Relaxed structures: Ag3Cu

Films of Ag3Cu were cut with (001), (100) or (101) faces. Each has the bulk's composition, and bare surfaces. Indices refer to the conventional cell of the ordered crystal (P4/nmm). On the cubic axes of the simpler crystal in which Cu and Ag aren't told apart, (001) is of the type {100}, (100) is of the type {110} and (101) is of the type {441}. The in-plane lattice was held at the bulk's, and all atoms relaxed.

Ag3Cu (P4/nmm), relaxed in r2SCAN:
{"group": "P4/nmm", "origin": 2, "cell": {"a": 2.871, "c": 15.359}, "sites": [["Ag", "2c", 0.25, 0.25, 0.1606], ["Ag", "2c", 0.25, 0.25, 0.4323], ["Ag", "2c", 0.25, 0.25, 0.7033], ["Cu", "2c", 0.25, 0.25, 0.9546]]}

Ag3Cu (P4/nmm), relaxed in PBEsol:
{"group": "P4/nmm", "origin": 2, "cell": {"a": 2.835, "c": 15.265}, "sites": [["Ag", "2c", 0.25, 0.25, 0.1623], ["Ag", "2c", 0.25, 0.25, 0.4326], ["Ag", "2c", 0.25, 0.25, 0.7023], ["Cu", "2c", 0.25, 0.25, 0.9534]]}

The (001) surface of Ag3Cu (P4/nmm), 15.3 Å film, relaxed in r2SCAN:
8
Lattice="2.8654 0 0 0 2.8654 0 0 0 26.2055" pbc="T T F"
Ag 0 0 6.507
Ag 1.433 1.433 8.548
Ag 0 0 10.638
Cu 1.433 1.433 12.407
Cu 0 0 13.799
Ag 1.433 1.433 15.568
Ag 0 0 17.657
Ag 1.433 1.433 19.699

The (001) surface of Ag3Cu (P4/nmm), 15.3 Å film, relaxed in PBEsol:
8
Lattice="2.8347 0 0 0 2.8347 0 0 0 26.2055" pbc="T T F"
Ag 0 0 6.56
Ag 1.417 1.417 8.574
Ag 0 0 10.637
Cu 1.417 1.417 12.395
Cu 0 0 13.81
Ag 1.417 1.417 15.569
Ag 0 0 17.631
Ag 1.417 1.417 19.646

The (100) surface of Ag3Cu (P4/nmm), 8.5 Å film, relaxed in r2SCAN:
24
Lattice="2.8654 0 0 0 15.4162 0 0 0 20.0864" pbc="T T F"
Ag 1.433 4.62 6.458
Ag 1.433 8.823 6.475
Ag 1.433 13.089 6.576
Cu 1.433 0.464 6.792
Ag 0 2.498 7.708
Ag 0 6.735 7.73
Ag 0 10.872 7.781
Cu 0 14.569 8.207
Ag 1.433 4.714 9.249
Ag 1.433 8.737 9.325
Cu 1.433 0.796 9.36
Ag 1.433 12.718 9.476
Ag 0 2.699 10.61
Cu 0 14.62 10.726
Ag 0 6.679 10.761
Ag 0 10.702 10.838
Cu 1.433 0.847 11.879
Ag 1.433 4.544 12.306
Ag 1.433 8.681 12.357
Ag 1.433 12.918 12.378
Cu 0 14.953 13.295
Ag 0 2.328 13.51
Ag 0 6.593 13.611
Ag 0 10.796 13.629

The (100) surface of Ag3Cu (P4/nmm), 8.5 Å film, relaxed in PBEsol:
24
Lattice="2.8347 0 0 0 15.2659 0 0 0 20.0864" pbc="T T F"
Ag 1.417 4.588 6.496
Ag 1.417 8.727 6.519
Ag 1.417 12.942 6.61
Cu 1.417 0.474 6.802
Ag 0 2.492 7.74
Ag 0 6.669 7.774
Ag 0 10.755 7.812
Cu 0 14.423 8.217
Ag 1.417 4.665 9.257
Ag 1.417 8.654 9.334
Cu 1.417 0.803 9.364
Ag 1.417 12.585 9.472
Ag 0 2.681 10.614
Cu 0 14.463 10.723
Ag 0 6.612 10.752
Ag 0 10.601 10.829
Cu 1.417 0.843 11.869
Ag 1.417 4.511 12.275
Ag 1.417 8.597 12.313
Ag 1.417 12.774 12.346
Cu 0 14.791 13.284
Ag 0 2.324 13.476
Ag 0 6.539 13.568
Ag 0 10.678 13.59

The (101) surface of Ag3Cu (P4/nmm), 8.4 Å film, relaxed in r2SCAN:
24
Lattice="15.6803 0 0 0 2.8654 0 0 0 20.871" pbc="T T F"
Ag 12.857 0 6.61
Ag 6.401 1.433 6.771
Cu 15.593 0 7.361
Ag 10.454 1.433 7.394
Ag 4.085 0 7.636
Ag 8.211 0 8.439
Cu 14.02 1.433 8.48
Ag 1.777 1.433 8.585
Ag 11.965 0 9.385
Ag 5.863 1.433 9.516
Cu 15.426 0 9.91
Ag 9.756 1.433 10.408
Ag 3.573 0 10.463
Cu 13.583 1.433 10.961
Ag 7.466 0 11.356
Ag 1.364 1.433 11.486
Ag 11.552 0 12.286
Cu 14.989 0 12.391
Ag 5.118 1.433 12.432
Ag 9.244 1.433 13.235
Ag 2.875 0 13.477
Cu 13.416 1.433 13.51
Ag 6.928 0 14.1
Ag 0.472 1.433 14.261

The (101) surface of Ag3Cu (P4/nmm), 8.4 Å film, relaxed in PBEsol:
24
Lattice="15.5269 0 0 0 2.8347 0 0 0 20.871" pbc="T T F"
Ag 12.71 0 6.647
Ag 6.34 1.417 6.814
Cu 15.446 0 7.369
Ag 10.336 1.417 7.433
Ag 4.05 0 7.674
Ag 8.121 0 8.472
Cu 13.874 1.417 8.495
Ag 1.765 1.417 8.612
Ag 11.836 0 9.389
Ag 5.802 1.417 9.526
Cu 15.291 0 9.91
Ag 9.659 1.417 10.407
Ag 3.54 0 10.464
Cu 13.435 1.417 10.961
Ag 7.396 0 11.345
Ag 1.363 1.417 11.482
Ag 11.434 0 12.259
Cu 14.852 0 12.376
Ag 5.078 1.417 12.399
Ag 9.148 1.417 13.197
Ag 2.863 0 13.438
Cu 13.279 1.417 13.502
Ag 6.858 0 14.057
Ag 0.489 1.417 14.224
